Relaxed structures: TaW

Films of TaW with (110) faces were cut to different thicknesses. Each has the bulk's composition, and bare surfaces. The in-plane lattice was held at the bulk's, and all atoms relaxed.

The (110) surface of TaW (Pm-3m), 6.9 Å film, relaxed in PBE (VASP):
6
Lattice="3.2432 0 0 0 4.5866 0 0 0 17.5866" pbc="T T F"
Ta 0 2.293 6.528
W 1.622 0 6.55
Ta 0 0 8.793
W 1.622 2.293 8.793
W 1.622 0 11.036
Ta 0 2.293 11.059

The (110) surface of TaW (Pm-3m), 9.2 Å film, relaxed in PBE (VASP):
8
Lattice="3.2432 0 0 0 4.5866 0 0 0 19.8798" pbc="T T F"
Ta 0 2.293 6.543
W 1.622 0 6.572
Ta 0 0 8.786
W 1.622 2.293 8.779
W 1.622 0 11.101
Ta 0 2.293 11.094
Ta 0 0 13.336
W 1.622 2.293 13.308

The (110) surface of TaW (Pm-3m), 11.5 Å film, relaxed in PBE (VASP):
10
Lattice="3.2432 0 0 0 4.5866 0 0 0 22.1731" pbc="T T F"
Ta 0 2.293 6.547
W 1.622 0 6.568
Ta 0 0 8.791
W 1.622 2.293 8.779
W 1.622 0 11.087
Ta 0 2.293 11.087
Ta 0 0 13.382
W 1.622 2.293 13.394
W 1.622 0 15.605
Ta 0 2.293 15.626

The (110) surface of TaW (Pm-3m), 13.8 Å film, relaxed in PBE (VASP):
12
Lattice="3.2432 0 0 0 4.5866 0 0 0 24.4664" pbc="T T F"
Ta 0 2.293 6.542
W 1.622 0 6.568
Ta 0 0 8.791
W 1.622 2.293 8.777
W 1.622 0 11.087
Ta 0 2.293 11.091
Ta 0 0 13.376
W 1.622 2.293 13.379
W 1.622 0 15.69
Ta 0 2.293 15.675
Ta 0 0 17.924
W 1.622 2.293 17.898
